Relaxed structures: Ta2Nb4As3Bi3

Biaxial strain was applied to Ta2Nb4As3Bi3 in the (100) plane. Positive strain is tensile. Indices refer to the conventional cell of the ordered crystal (Cm). The atoms and the rest of the lattice relaxed, so that the only stress is the imposed one.

Ta2Nb4As3Bi3 (Cm), -3% biaxial strain in the (100) plane, relaxed in r2SCAN (VASP):
{"group": "Cm", "cell": {"a": 13.271, "b": 3.5, "c": 10.565, "beta": 105.41}, "sites": [["As", "2a", 0.3327, 0.5, 0.1111], ["As", "2a", 0.3328, 0.5, 0.7771], ["As", "2a", 0.3335, 0.5, 0.4451], ["Bi", "2a", 0.0859, 0, 0.3612], ["Bi", "2a", 0.0861, 0, 0.6959], ["Bi", "2a", 0.0876, 0, 0.0293], ["Nb", "2a", 0.2625, 0, 0.587], ["Nb", "2a", 0.2641, 0, 0.2556], ["Nb", "2a", 0.4822, 0, 0.8288], ["Nb", "2a", 0.4828, 0, 0.494], ["Ta", "2a", 0.2649, 0, 0.9213], ["Ta", "2a", 0.4807, 0, 0.1588]]}

Ta2Nb4As3Bi3 (Cm), -3% biaxial strain in the (100) plane, relaxed in PBEsol (GPAW):
{"group": "Cm", "cell": {"a": 13.125, "b": 3.474, "c": 10.512, "beta": 105.5}, "sites": [["As", "2a", 0.332, 0.5, 0.1115], ["As", "2a", 0.333, 0.5, 0.7765], ["As", "2a", 0.3332, 0.5, 0.445], ["Bi", "2a", 0.0861, 0, 0.3617], ["Bi", "2a", 0.0861, 0, 0.6956], ["Bi", "2a", 0.0875, 0, 0.0292], ["Nb", "2a", 0.2625, 0, 0.5869], ["Nb", "2a", 0.2635, 0, 0.2557], ["Nb", "2a", 0.4829, 0, 0.8288], ["Nb", "2a", 0.4832, 0, 0.4941], ["Ta", "2a", 0.2645, 0, 0.921], ["Ta", "2a", 0.4813, 0, 0.1593]]}

Ta2Nb4As3Bi3 (Cm), -1.5% biaxial strain in the (100) plane, relaxed in r2SCAN (VASP):
{"group": "Cm", "cell": {"a": 13.07, "b": 3.554, "c": 10.729, "beta": 105.9}, "sites": [["As", "2a", 0.3321, 0.5, 0.7772], ["As", "2a", 0.3322, 0.5, 0.1108], ["As", "2a", 0.3329, 0.5, 0.4448], ["Bi", "2a", 0.0847, 0, 0.3608], ["Bi", "2a", 0.085, 0, 0.6956], ["Bi", "2a", 0.0864, 0, 0.0288], ["Nb", "2a", 0.2634, 0, 0.5873], ["Nb", "2a", 0.2649, 0, 0.2559], ["Nb", "2a", 0.483, 0, 0.829], ["Nb", "2a", 0.4839, 0, 0.4944], ["Ta", "2a", 0.2657, 0, 0.9217], ["Ta", "2a", 0.4817, 0, 0.1592]]}

Ta2Nb4As3Bi3 (Cm), -1.5% biaxial strain in the (100) plane, relaxed in PBEsol (GPAW):
{"group": "Cm", "cell": {"a": 12.918, "b": 3.528, "c": 10.675, "beta": 106.01}, "sites": [["As", "2a", 0.3314, 0.5, 0.1111], ["As", "2a", 0.3321, 0.5, 0.7765], ["As", "2a", 0.3325, 0.5, 0.4446], ["Bi", "2a", 0.0848, 0, 0.3613], ["Bi", "2a", 0.0849, 0, 0.6952], ["Bi", "2a", 0.0862, 0, 0.0287], ["Nb", "2a", 0.2633, 0, 0.5872], ["Nb", "2a", 0.2644, 0, 0.2559], ["Nb", "2a", 0.4839, 0, 0.829], ["Nb", "2a", 0.4844, 0, 0.4946], ["Ta", "2a", 0.2654, 0, 0.9214], ["Ta", "2a", 0.4825, 0, 0.1598]]}

Ta2Nb4As3Bi3 (Cm), +1.5% biaxial strain in the (100) plane, relaxed in r2SCAN (VASP):
{"group": "Cm", "cell": {"a": 12.725, "b": 3.662, "c": 11.055, "beta": 106.86}, "sites": [["As", "2a", 0.3309, 0.5, 0.7772], ["As", "2a", 0.3315, 0.5, 0.1102], ["As", "2a", 0.3317, 0.5, 0.4443], ["Bi", "2a", 0.0825, 0, 0.3601], ["Bi", "2a", 0.0828, 0, 0.6951], ["Bi", "2a", 0.0844, 0, 0.0279], ["Nb", "2a", 0.2644, 0, 0.5876], ["Nb", "2a", 0.266, 0, 0.2562], ["Nb", "2a", 0.4846, 0, 0.8295], ["Nb", "2a", 0.4858, 0, 0.4951], ["Ta", "2a", 0.2674, 0, 0.9222], ["Ta", "2a", 0.4837, 0, 0.1597]]}

Ta2Nb4As3Bi3 (Cm), +1.5% biaxial strain in the (100) plane, relaxed in PBEsol (GPAW):
{"group": "Cm", "cell": {"a": 12.56, "b": 3.635, "c": 11.0, "beta": 106.99}, "sites": [["As", "2a", 0.3305, 0.5, 0.1105], ["As", "2a", 0.3306, 0.5, 0.7764], ["As", "2a", 0.3311, 0.5, 0.4441], ["Bi", "2a", 0.0823, 0, 0.3605], ["Bi", "2a", 0.0825, 0, 0.6947], ["Bi", "2a", 0.0838, 0, 0.0276], ["Nb", "2a", 0.2644, 0, 0.5876], ["Nb", "2a", 0.2655, 0, 0.2562], ["Nb", "2a", 0.486, 0, 0.8296], ["Nb", "2a", 0.4868, 0, 0.4955], ["Ta", "2a", 0.2671, 0, 0.9221], ["Ta", "2a", 0.485, 0, 0.1605]]}

Ta2Nb4As3Bi3 (Cm), +3% biaxial strain in the (100) plane, relaxed in r2SCAN (VASP):
{"group": "Cm", "cell": {"a": 12.574, "b": 3.717, "c": 11.219, "beta": 107.33}, "sites": [["As", "2a", 0.3304, 0.5, 0.7773], ["As", "2a", 0.3313, 0.5, 0.4442], ["As", "2a", 0.3313, 0.5, 0.11], ["Bi", "2a", 0.0816, 0, 0.3597], ["Bi", "2a", 0.0819, 0, 0.6949], ["Bi", "2a", 0.0837, 0, 0.0276], ["Nb", "2a", 0.2648, 0, 0.5878], ["Nb", "2a", 0.2666, 0, 0.2564], ["Nb", "2a", 0.4851, 0, 0.8298], ["Nb", "2a", 0.4865, 0, 0.4954], ["Ta", "2a", 0.2683, 0, 0.9225], ["Ta", "2a", 0.4844, 0, 0.1598]]}

Ta2Nb4As3Bi3 (Cm), +3% biaxial strain in the (100) plane, relaxed in PBEsol (GPAW):
{"group": "Cm", "cell": {"a": 12.403, "b": 3.689, "c": 11.162, "beta": 107.47}, "sites": [["As", "2a", 0.3301, 0.5, 0.7765], ["As", "2a", 0.3302, 0.5, 0.1102], ["As", "2a", 0.3305, 0.5, 0.4439], ["Bi", "2a", 0.0811, 0, 0.3601], ["Bi", "2a", 0.0814, 0, 0.6944], ["Bi", "2a", 0.0829, 0, 0.0272], ["Nb", "2a", 0.2649, 0, 0.5878], ["Nb", "2a", 0.2659, 0, 0.2563], ["Nb", "2a", 0.4869, 0, 0.83], ["Nb", "2a", 0.4877, 0, 0.4959], ["Ta", "2a", 0.2679, 0, 0.9223], ["Ta", "2a", 0.4861, 0, 0.1608]]}

Ta2Nb4As3Bi3 (Cm), +3% biaxial strain in the (100) plane, other dimensions held, relaxed in r2SCAN (VASP):
{"group": "Cm", "cell": {"a": 12.919, "b": 3.717, "c": 11.219, "beta": 106.85}, "sites": [["As", "2a", 0.3312, 0.5, 0.7776], ["As", "2a", 0.3322, 0.5, 0.1102], ["As", "2a", 0.3323, 0.5, 0.4445], ["Bi", "2a", 0.0823, 0, 0.3597], ["Bi", "2a", 0.0828, 0, 0.6953], ["Bi", "2a", 0.0846, 0, 0.028], ["Nb", "2a", 0.2648, 0, 0.5876], ["Nb", "2a", 0.2669, 0, 0.2567], ["Nb", "2a", 0.4831, 0, 0.8294], ["Nb", "2a", 0.4848, 0, 0.4948], ["Ta", "2a", 0.2685, 0, 0.9226], ["Ta", "2a", 0.4823, 0, 0.1589]]}

Ta2Nb4As3Bi3 (Cm), +3% biaxial strain in the (100) plane, other dimensions held, relaxed in PBEsol (GPAW):
{"group": "Cm", "cell": {"a": 12.76, "b": 3.689, "c": 11.162, "beta": 106.97}, "sites": [["As", "2a", 0.331, 0.5, 0.7768], ["As", "2a", 0.3312, 0.5, 0.1105], ["As", "2a", 0.3317, 0.5, 0.4443], ["Bi", "2a", 0.0821, 0, 0.3602], ["Bi", "2a", 0.0825, 0, 0.6948], ["Bi", "2a", 0.084, 0, 0.0277], ["Nb", "2a", 0.2647, 0, 0.5876], ["Nb", "2a", 0.2661, 0, 0.2564], ["Nb", "2a", 0.4849, 0, 0.8295], ["Nb", "2a", 0.4859, 0, 0.4952], ["Ta", "2a", 0.2678, 0, 0.9223], ["Ta", "2a", 0.4839, 0, 0.1599]]}
